Relaxed structures: Nb2CrCo3

In Nb2CrCo3, every Cr atom was replaced by Mn, Ni or Ga. Each began in the structure of Nb2CrCo3, and the atoms and the lattice relaxed within its symmetry.

Nb2CrCo3 (P63/mmc), relaxed in PBEsol (GPAW):
{"group": "P6_3/mmc", "cell": {"a": 4.785, "c": 7.579}, "sites": [["Co", "6h", 0.1704, 0.3408, 0.75], ["Cr", "2a", 0, 0, 0], ["Nb", "4f", "1/3", "2/3", 0.0642]]}

Nb2MnCo3 (P63/mmc), spin-polarized, relaxed in PBEsol (GPAW):
{"group": "P6_3/mmc", "cell": {"a": 4.748, "c": 7.627}, "sites": [["Co", "6h", 0.1691, 0.3381, 0.75], ["Mn", "2a", 0, 0, 0], ["Nb", "4f", "1/3", "2/3", 0.0649]]}

Nb2NiCo3 (P63/mmc), relaxed in PBEsol (GPAW):
{"group": "P6_3/mmc", "cell": {"a": 4.728, "c": 7.636}, "sites": [["Co", "6h", 0.1682, 0.3363, 0.75], ["Nb", "4f", "1/3", "2/3", 0.0626], ["Ni", "2a", 0, 0, 0]]}

Nb2GaCo3 (P63/mmc), relaxed in PBEsol (GPAW):
{"group": "P6_3/mmc", "cell": {"a": 4.853, "c": 7.58}, "sites": [["Co", "6h", 0.1729, 0.3458, 0.75], ["Ga", "2a", 0, 0, 0], ["Nb", "4f", "1/3", "2/3", 0.061]]}
